Relaxed structures: InAlO3

Biaxial strain was applied to InAlO3 in the (001) plane. Positive strain is tensile. Indices refer to the conventional cell of the ordered crystal (Cm). The atoms and the rest of the lattice relaxed, so that the only stress is the imposed one.

InAlO3 (Cm), relaxed in PBEsol (GPAW):
{"group": "Cm", "cell": {"a": 12.063, "b": 3.141, "c": 5.92, "beta": 96.3}, "sites": [["Al", "2a", 0.3482, 0, 0.6585], ["Al", "2a", 0.3942, 0.5, 0.174], ["In", "2a", 0.0702, 0, 0.8576], ["In", "2a", 0.1438, 0.5, 0.3823], ["O", "2a", 0.0046, 0.5, 0.66], ["O", "2a", 0.174, 0, 0.1488], ["O", "2a", 0.1924, 0, 0.6241], ["O", "2a", 0.3364, 0.5, 0.4382], ["O", "2a", 0.3612, 0.5, 0.8696], ["O", "2a", 0.475, 0, 0.187]]}

InAlO3 (Cm), -1% biaxial strain in the (001) plane, relaxed in PBEsol (GPAW):
{"group": "Cm", "cell": {"a": 11.94, "b": 3.109, "c": 5.946, "beta": 95.91}, "sites": [["Al", "2a", 0.3484, 0, 0.6571], ["Al", "2a", 0.3907, 0.5, 0.171], ["In", "2a", 0.0708, 0, 0.8621], ["In", "2a", 0.1422, 0.5, 0.3848], ["O", "2a", 0.0058, 0.5, 0.6597], ["O", "2a", 0.1774, 0, 0.1497], ["O", "2a", 0.1922, 0, 0.625], ["O", "2a", 0.3371, 0.5, 0.439], ["O", "2a", 0.3605, 0.5, 0.8683], ["O", "2a", 0.4748, 0, 0.1833]]}

InAlO3 (Cm), -2% biaxial strain in the (001) plane, relaxed in PBEsol (GPAW):
{"group": "Cm", "cell": {"a": 11.819, "b": 3.078, "c": 5.973, "beta": 95.57}, "sites": [["Al", "2a", 0.3487, 0, 0.656], ["Al", "2a", 0.3869, 0.5, 0.1682], ["In", "2a", 0.0714, 0, 0.8665], ["In", "2a", 0.1408, 0.5, 0.3869], ["O", "2a", 0.0067, 0.5, 0.66], ["O", "2a", 0.1813, 0, 0.1501], ["O", "2a", 0.1919, 0, 0.6255], ["O", "2a", 0.3379, 0.5, 0.4399], ["O", "2a", 0.3596, 0.5, 0.8672], ["O", "2a", 0.4748, 0, 0.1798]]}

InAlO3 (Cm), -3% biaxial strain in the (001) plane, relaxed in PBEsol (GPAW):
{"group": "Cm", "cell": {"a": 11.698, "b": 3.046, "c": 6.002, "beta": 95.27}, "sites": [["Al", "2a", 0.1177, 0, 0.8347], ["Al", "2a", 0.1511, 0.5, 0.345], ["In", "2a", 0.3607, 0, 0.6112], ["In", "2a", 0.428, 0.5, 0.129], ["O", "2a", 0.0251, 0.5, 0.8238], ["O", "2a", 0.1414, 0, 0.134], ["O", "2a", 0.1611, 0, 0.5593], ["O", "2a", 0.3086, 0.5, 0.3742], ["O", "2a", 0.314, 0.5, 0.8499], ["O", "2a", 0.4924, 0, 0.3389]]}

InAlO3 (Cm), -3% biaxial strain in the (001) plane, other dimensions held, relaxed in PBEsol (GPAW):
{"group": "Cm", "cell": {"a": 11.698, "b": 3.046, "c": 5.919, "beta": 96.11}, "sites": [["Al", "2a", 0.1172, 0, 0.8335], ["Al", "2a", 0.1514, 0.5, 0.3447], ["In", "2a", 0.3602, 0, 0.6118], ["In", "2a", 0.4287, 0.5, 0.1296], ["O", "2a", 0.0249, 0.5, 0.8226], ["O", "2a", 0.1412, 0, 0.1349], ["O", "2a", 0.1619, 0, 0.5589], ["O", "2a", 0.3088, 0.5, 0.3728], ["O", "2a", 0.3125, 0.5, 0.8501], ["O", "2a", 0.4931, 0, 0.341]]}
